Relaxed structures: Ni8GaGe2

In Ni8GaGe2, every Ni atom was replaced by Fe, Cu, Ru or Pt. Each began in the structure of Ni8GaGe2, and the atoms and the lattice relaxed within its symmetry.

Ni8GaGe2 (Immm), relaxed in PBEsol:
{"group": "Immm", "cell": {"a": 3.673, "b": 6.364, "c": 10.797}, "sites": [["Ga", "2b", 0, 0.5, 0.5], ["Ge", "4j", 0, 0.5, 0.1815], ["Ni", "4g", 0, 0.29, 0], ["Ni", "4i", 0, 0, 0.1526], ["Ni", "8l", 0, 0.2304, 0.3377]]}

Ni8GaGe2 (Immm), relaxed in HSE06:
{"group": "Immm", "cell": {"a": 3.695, "b": 6.346, "c": 10.826}, "sites": [["Ga", "2b", 0, 0.5, 0.5], ["Ge", "4j", 0, 0.5, 0.183], ["Ni", "4g", 0, 0.2936, 0], ["Ni", "4i", 0, 0, 0.1505], ["Ni", "8l", 0, 0.2288, 0.3375]]}

Fe8GaGe2 (Immm), spin-polarized, relaxed in PBEsol (doubtful: it relaxed to a cell whose proportions differ from the given one's by over 8%):
{"group": "Immm", "cell": {"a": 3.671, "b": 6.623, "c": 10.937}, "sites": [["Fe", "4g", 0, 0.2797, 0], ["Fe", "4i", 0, 0, 0.1604], ["Fe", "8l", 0, 0.2373, 0.3389], ["Ga", "2b", 0, 0.5, 0.5], ["Ge", "4j", 0, 0.5, 0.1773]]}

Cu8GaGe2 (Immm), relaxed in PBEsol:
{"group": "Immm", "cell": {"a": 3.896, "b": 6.241, "c": 11.473}, "sites": [["Cu", "4g", 0, 0.2803, 0], ["Cu", "4i", 0, 0, 0.1633], ["Cu", "8l", 0, 0.2252, 0.3484], ["Ga", "2b", 0, 0.5, 0.5], ["Ge", "4j", 0, 0.5, 0.1812]]}

Cu8GaGe2 (Immm), relaxed in HSE06:
{"group": "Immm", "cell": {"a": 3.965, "b": 6.285, "c": 11.688}, "sites": [["Cu", "4g", 0, 0.2814, 0], ["Cu", "4i", 0, 0, 0.1651], ["Cu", "8l", 0, 0.2226, 0.3506], ["Ga", "2b", 0, 0.5, 0.5], ["Ge", "4j", 0, 0.5, 0.183]]}

Ru8GaGe2 (Immm), unstable to distortion according to a learned potential, relaxed in PBEsol:
{"group": "Immm", "cell": {"a": 4.075, "b": 6.785, "c": 10.979}, "sites": [["Ga", "2b", 0, 0.5, 0.5], ["Ge", "4j", 0, 0.5, 0.2138], ["Ru", "4g", 0, 0.3286, 0], ["Ru", "4i", 0, 0, 0.1336], ["Ru", "8l", 0, 0.2068, 0.3486]]}

Ru8GaGe2 (Immm), unstable to distortion according to a learned potential, relaxed in HSE06:
{"group": "Immm", "cell": {"a": 4.129, "b": 6.791, "c": 10.796}, "sites": [["Ga", "2b", 0, 0.5, 0.5], ["Ge", "4j", 0, 0.5, 0.2183], ["Ru", "4g", 0, 0.3354, 0], ["Ru", "4i", 0, 0, 0.1339], ["Ru", "8l", 0, 0.2042, 0.3513]]}

Pt8GaGe2 (Immm), unstable to distortion according to a learned potential, relaxed in PBEsol:
{"group": "Immm", "cell": {"a": 3.975, "b": 7.165, "c": 11.76}, "sites": [["Ga", "2b", 0, 0.5, 0.5], ["Ge", "4j", 0, 0.5, 0.1813], ["Pt", "4g", 0, 0.3095, 0], ["Pt", "4i", 0, 0, 0.1349], ["Pt", "8l", 0, 0.2235, 0.3346]]}

Pt8GaGe2 (Immm), unstable to distortion according to a learned potential, relaxed in HSE06:
{"group": "Immm", "cell": {"a": 3.973, "b": 7.179, "c": 11.833}, "sites": [["Ga", "2b", 0, 0.5, 0.5], ["Ge", "4j", 0, 0.5, 0.1807], ["Pt", "4g", 0, 0.3104, 0], ["Pt", "4i", 0, 0, 0.1334], ["Pt", "8l", 0, 0.221, 0.3339]]}

Cu8GaGe2 (Immm), held on the lattice of Ni8GaGe2, relaxed in r2SCAN:
{"group": "Immm", "cell": {"a": 3.676, "b": 6.377, "c": 10.858}, "sites": [["Cu", "4g", 0, 0.2823, 0], ["Cu", "4i", 0, 0, 0.1597], ["Cu", "8l", 0, 0.2311, 0.3428], ["Ga", "2b", 0, 0.5, 0.5], ["Ge", "4j", 0, 0.5, 0.1782]]}

Cu8GaGe2 (Immm), held on the lattice of Ni8GaGe2, relaxed in PBEsol:
{"group": "Immm", "cell": {"a": 3.673, "b": 6.364, "c": 10.797}, "sites": [["Cu", "4g", 0, 0.2845, 0], ["Cu", "4i", 0, 0, 0.1589], ["Cu", "8l", 0, 0.2293, 0.3437], ["Ga", "2b", 0, 0.5, 0.5], ["Ge", "4j", 0, 0.5, 0.1801]]}

Cu8GaGe2 (Immm), held on the lattice of Ni8GaGe2, relaxed in HSE06:
{"group": "Immm", "cell": {"a": 3.695, "b": 6.346, "c": 10.826}, "sites": [["Cu", "4g", 0, 0.2901, 0], ["Cu", "4i", 0, 0, 0.1579], ["Cu", "8l", 0, 0.2237, 0.3463], ["Ga", "2b", 0, 0.5, 0.5], ["Ge", "4j", 0, 0.5, 0.1847]]}
